Relaxed structures: TiC

In TiC, one C atom in 27 was replaced by Si, S or Cl. All runs used one cell of 54 atoms, in which the atoms and the lattice relaxed.

TiC (Fm-3m), relaxed in r2SCAN+D3(BJ)-ATM:
{"group": "Fm-3m", "cell": {"a": 4.317}, "sites": [["C", "4b", 0, 0, 0.5], ["Ti", "4a", 0, 0, 0]]}

Si substituting for C in TiC (Fm-3m), 1 in 27, relaxed in r2SCAN:
{"group": "Fm-3m", "cell": {"a": 13.071}, "sites": [["C", "24e", 0, 0, 0.1647], ["C", "32f", 0.167, 0.167, 0.167], ["C", "48i", 0, 0.1678, 0.3322], ["Si", "4b", 0, 0, 0.5], ["Ti", "4a", 0, 0, 0], ["Ti", "24e", 0, 0, 0.3212], ["Ti", "32f", 0.167, 0.167, 0.333], ["Ti", "48h", 0, 0.1673, 0.1673]]}

Si substituting for C in TiC (Fm-3m), 1 in 27, relaxed in PBEsol:
{"group": "Fm-3m", "cell": {"a": 12.965}, "sites": [["C", "24e", 0, 0, 0.1644], ["C", "32f", 0.1669, 0.1669, 0.1669], ["C", "48i", 0, 0.1675, 0.3325], ["Si", "4b", 0, 0, 0.5], ["Ti", "4a", 0, 0, 0], ["Ti", "24e", 0, 0, 0.3209], ["Ti", "32f", 0.1669, 0.1669, 0.3331], ["Ti", "48h", 0, 0.1672, 0.1672]]}

Si substituting for C in TiC (Fm-3m), 1 in 27, relaxed in r2SCAN+D3(BJ)-ATM:
{"group": "Fm-3m", "cell": {"a": 13.036}, "sites": [["C", "24e", 0, 0, 0.1646], ["C", "32f", 0.167, 0.167, 0.167], ["C", "48i", 0, 0.1677, 0.3323], ["Si", "4b", 0, 0, 0.5], ["Ti", "4a", 0, 0, 0], ["Ti", "24e", 0, 0, 0.3213], ["Ti", "32f", 0.167, 0.167, 0.333], ["Ti", "48h", 0, 0.1673, 0.1673]]}

Si substituting for C in TiC (Fm-3m), 1 in 27, relaxed in HSE06:
{"group": "Fm-3m", "cell": {"a": 13.002}, "sites": [["C", "24e", 0, 0, 0.1647], ["C", "32f", 0.167, 0.167, 0.167], ["C", "48i", 0, 0.1677, 0.3323], ["Si", "4b", 0, 0, 0.5], ["Ti", "4a", 0, 0, 0], ["Ti", "24e", 0, 0, 0.3212], ["Ti", "32f", 0.1671, 0.1671, 0.3329], ["Ti", "48h", 0, 0.1674, 0.1674]]}

S substituting for C in TiC (Fm-3m), 1 in 27, relaxed in r2SCAN:
{"group": "Fm-3m", "cell": {"a": 13.058}, "sites": [["C", "24e", 0, 0, 0.165], ["C", "32f", 0.1668, 0.1668, 0.1668], ["C", "48i", 0, 0.1673, 0.3327], ["S", "4b", 0, 0, 0.5], ["Ti", "4a", 0, 0, 0], ["Ti", "24e", 0, 0, 0.3225], ["Ti", "32f", 0.1671, 0.1671, 0.3329], ["Ti", "48h", 0, 0.167, 0.167]]}

S substituting for C in TiC (Fm-3m), 1 in 27, relaxed in PBEsol:
{"group": "Fm-3m", "cell": {"a": 12.952}, "sites": [["C", "24e", 0, 0, 0.1647], ["C", "32f", 0.1667, 0.1667, 0.1667], ["C", "48i", 0, 0.1672, 0.3328], ["S", "4b", 0, 0, 0.5], ["Ti", "4a", 0, 0, 0], ["Ti", "24e", 0, 0, 0.3229], ["Ti", "32f", 0.167, 0.167, 0.333], ["Ti", "48h", 0, 0.1669, 0.1669]]}

S substituting for C in TiC (Fm-3m), 1 in 27, relaxed in r2SCAN+D3(BJ)-ATM:
{"group": "Fm-3m", "cell": {"a": 13.023}, "sites": [["C", "24e", 0, 0, 0.165], ["C", "32f", 0.1668, 0.1668, 0.1668], ["C", "48i", 0, 0.1673, 0.3327], ["S", "4b", 0, 0, 0.5], ["Ti", "4a", 0, 0, 0], ["Ti", "24e", 0, 0, 0.3226], ["Ti", "32f", 0.1671, 0.1671, 0.3329], ["Ti", "48h", 0, 0.167, 0.167]]}

S substituting for C in TiC (Fm-3m), 1 in 27, relaxed in HSE06:
{"group": "Fm-3m", "cell": {"a": 12.987}, "sites": [["C", "24e", 0, 0, 0.1651], ["C", "32f", 0.1668, 0.1668, 0.1668], ["C", "48i", 0, 0.1673, 0.3327], ["S", "4b", 0, 0, 0.5], ["Ti", "4a", 0, 0, 0], ["Ti", "24e", 0, 0, 0.3225], ["Ti", "32f", 0.1671, 0.1671, 0.3329], ["Ti", "48h", 0, 0.1671, 0.1671]]}

Cl substituting for C in TiC (Fm-3m), 1 in 27, relaxed in r2SCAN:
{"group": "Fm-3m", "cell": {"a": 13.064}, "sites": [["C", "24e", 0, 0, 0.165], ["C", "32f", 0.1667, 0.1667, 0.1667], ["C", "48i", 0, 0.1668, 0.3332], ["Cl", "4b", 0, 0, 0.5], ["Ti", "4a", 0, 0, 0], ["Ti", "24e", 0, 0, 0.3191], ["Ti", "32f", 0.1669, 0.1669, 0.3331], ["Ti", "48h", 0, 0.167, 0.167]]}

Cl substituting for C in TiC (Fm-3m), 1 in 27, relaxed in PBEsol:
{"group": "Fm-3m", "cell": {"a": 12.957}, "sites": [["C", "24e", 0, 0, 0.1646], ["C", "32f", 0.1667, 0.1667, 0.1667], ["C", "48i", 0, 0.1667, 0.3333], ["Cl", "4b", 0, 0, 0.5], ["Ti", "4a", 0, 0, 0], ["Ti", "24e", 0, 0, 0.3198], ["Ti", "32f", 0.1669, 0.1669, 0.3331], ["Ti", "48h", 0, 0.1668, 0.1668]]}

Cl substituting for C in TiC (Fm-3m), 1 in 27, relaxed in r2SCAN+D3(BJ)-ATM:
{"group": "Fm-3m", "cell": {"a": 13.029}, "sites": [["C", "24e", 0, 0, 0.165], ["C", "32f", 0.1667, 0.1667, 0.1667], ["C", "48i", 0, 0.1668, 0.3332], ["Cl", "4b", 0, 0, 0.5], ["Ti", "4a", 0, 0, 0], ["Ti", "24e", 0, 0, 0.3192], ["Ti", "32f", 0.1669, 0.1669, 0.3331], ["Ti", "48h", 0, 0.167, 0.167]]}

Cl substituting for C in TiC (Fm-3m), 1 in 27, relaxed in HSE06:
{"group": "Fm-3m", "cell": {"a": 12.992}, "sites": [["C", "24e", 0, 0, 0.1651], ["C", "32f", 0.1667, 0.1667, 0.1667], ["C", "48i", 0, 0.1668, 0.3332], ["Cl", "4b", 0, 0, 0.5], ["Ti", "4a", 0, 0, 0], ["Ti", "24e", 0, 0, 0.3193], ["Ti", "32f", 0.1669, 0.1669, 0.3331], ["Ti", "48h", 0, 0.1671, 0.1671]]}
